Crystal record: MgGeSe3 (R-3)

MgGeSe3 was built from MgGeO3 (R-3) by replacing O by Se.

VASP relaxed the cell in PBEsol, with PBE PAW potentials (Mg, Ge_d, Se), a 520 eV cutoff, Gaussian smearing of 0.1 eV. A copy was also relaxed with the machine-learned potential PET-OMAD-S.

Computing times, on virtual CPUs of a shared Intel Xeon server
Method | k-points | One run
PBEsol (VASP) | 6×6×6 | 3.3 min on 1 CPU
SCAN (VASP) | 6×6×6 | 5.1 min on 4 CPUs
PET-OMAD-S | n/a | 1.3 s on 1 CPU
One run is the wall time to compute the 10-atom cell from scratch, at fixed geometry with those k-points, plus any analysis of its bands, orbitals and charges, which differs between methods.

The thermal expansion is from quasi-harmonic theory to first order, for the perfect crystal. Against 85 measured crystals, PBEsol's mean coefficient was typically 8% off in insulators and 12% in metals, mostly too low, and one time in ten a quarter off or more. The phonons were computed in supercells, with k-meshes of their own and a smearing of 0.3 eV. The learned potential's expansion is only a rough guide: typically 10% off PBEsol's, and at times a third or more. A metal's electrons add a small part, which the learned potential leaves out.

The crystal is trigonal (R-3). Its primitive cell in JSON:
{"lattice_angstrom": [[3.2759, 1.8913, 5.9846], [-3.2759, 1.8913, 5.9846], [0.0, -3.7827, 5.9846]], "species": ["Se", "Se", "Se", "Se", "Se", "Se", "Mg", "Mg", "Ge", "Ge"], "fractional": [[0.7721, 0.0406, 0.4411], [0.4411, 0.7721, 0.0406], [0.0406, 0.4411, 0.7721], [0.2279, 0.9594, 0.5589], [0.9594, 0.5589, 0.2279], [0.5589, 0.2279, 0.9594], [0.3578, 0.3578, 0.3578], [0.6422, 0.6422, 0.6422], [0.1558, 0.1558, 0.1558], [0.8442, 0.8442, 0.8442]]}

At 0 K, PBEsol finds no imaginary vibration at the zone centre.

Formation energy (eV/atom): PBEsol gives −0.516
Volume per atom (Å³): PBEsol gives 22.25, PET-OMAD-S gives 22.16
Mean linear thermal expansion coefficient at 300 K (10⁻⁶/K): PBEsol gives 12.8, PET-OMAD-S gives 10.9

It has no band gap in PBEsol, and the states at the Fermi level are mainly Se p.